Relaxed structures: CoCuAl

In CoCuAl, a fraction x of the Co atoms was replaced by Ir. Every composition used one cell of 9 atoms with 3 of these sites, and the atoms and the lattice relaxed.

CoCuAl (I4mm), relaxed in r2SCAN (VASP):
{"group": "I4mm", "cell": {"a": 2.839, "c": 8.61}, "sites": [["Al", "2a", 0, 0, 0.3406], ["Co", "2a", 0, 0, 0.9947], ["Cu", "2a", 0, 0, 0.6647]]}

Co2IrCu3Al3 (Fmm2), relaxed in PBEsol (VASP):
{"group": "Fmm2", "cell": {"a": 4.086, "b": 12.265, "c": 8.674}, "sites": [["Al", "4a", 0, 0, 0.6708], ["Al", "8c", 0, 0.1708, 0.1575], ["Co", "8c", 0, 0.1642, 0.5054], ["Cu", "4a", 0, 0, 0.3289], ["Cu", "8c", 0, 0.1738, 0.8345], ["Ir", "4a", 0, 0, 0.0056]]}

CoIr2Cu3Al3 (Fmm2), relaxed in PBEsol (VASP):
{"group": "Fmm2", "cell": {"a": 4.161, "b": 12.5, "c": 8.681}, "sites": [["Al", "4a", 0, 0, 0.3237], ["Al", "8c", 0, 0.1637, 0.8349], ["Co", "4a", 0, 0, 0.6731], ["Cu", "4a", 0, 0, 0.9972], ["Cu", "8c", 0, 0.1593, 0.4956], ["Ir", "8c", 0, 0.1674, 0.1725]]}

IrCuAl (I4mm), relaxed in r2SCAN (VASP):
{"group": "I4mm", "cell": {"a": 2.995, "c": 8.719}, "sites": [["Al", "2a", 0, 0, 0.6663], ["Cu", "2a", 0, 0, 0.3265], ["Ir", "2a", 0, 0, 0.0072]]}

IrCuAl (I4mm), relaxed in PBEsol (VASP):
{"group": "I4mm", "cell": {"a": 2.99, "c": 8.686}, "sites": [["Al", "2a", 0, 0, 0.6669], ["Cu", "2a", 0, 0, 0.3266], ["Ir", "2a", 0, 0, 0.0065]]}
